Computed properties of Sr4CdCuP2As2 (Cm)

This crystal was built from Sr2ZnPAs (Cmc21) by replacing Zn by Cu, then replacing 50% of the Cu by Cd in an ordered pattern.

How was it computed?
r2SCAN: meta-GGA DFT (VASP), gave the structure
HSE06: hybrid DFT (VASP), at the r2SCAN geometry
PBEsol: plane-wave DFT (VASP), relaxed for itself

Computing times, on virtual CPUs of a shared AMD EPYC server
Method | k-points | One run
r2SCAN (VASP) | 8×4×8 | not given
r2SCAN (GPAW) | 8×4×8 | 12 min on 8 CPUs
PBEsol (VASP) | 8×4×8 | not given
HSE06 (VASP) | 8×4×8 | not given
One run is the wall time to compute the 10-atom cell from scratch, at fixed geometry with those k-points, plus any analysis of its bands, orbitals and charges, which differs between methods. HSE06 (VASP) takes its exact exchange from every second k-point along each axis.

The formation energy's elemental references include orthorhombic P. HSE06 tends to make a metal's bands too wide and its moments too large, so a GGA is often nearer to measurement. The density of states is a broadened average over interpolated bands, and can be 20% or more from the value at the Fermi level itself.

Where are the atoms?
The crystal is monoclinic (Cm). Its primitive cell in fractional coordinates:
a, b, c = 4.24, 7.685, 8.668 Å; α, β, γ = 85.3°, 75.84°, 90°
P 0.1548 0.2147 0.6905
P 0.8278 0.7461 0.3444
Cd 0.4022 0.6541 0.1956
Cu 0.6191 0.111 0.7617
As 0.4216 0.3003 0.1568
As 0.5663 0.8012 0.8673
Sr 0.0362 0.4894 0.9276
Sr 0.9709 0.0173 0.0582
Sr 0.2145 0.8557 0.5709
Sr 0.7865 0.3481 0.4269

What does the calculation predict?
Property | Method and value
Formation energy (eV/atom) | r2SCAN gives −1.037, PBEsol gives −0.876
Volume per atom (Å³) | r2SCAN gives 27.29, PBEsol gives 26.31
Density of states within 0.4 eV of E_F (states/eV per atom) | r2SCAN gives 0.36, HSE06 gives 0.26, PBEsol gives 0.40

It has no band gap in r2SCAN, and the states at the Fermi level are mainly As p and Cu d. It has none in HSE06 either.

What is known of its stability?
At 0 K, the machine-learned potential SevenNet-0 finds no imaginary vibration in a supercell of 20 atoms. Its r2SCAN energy of mixing from Sr2CuPAs and Sr2CdPAs in the Cmc21 structure is +11 meV/atom.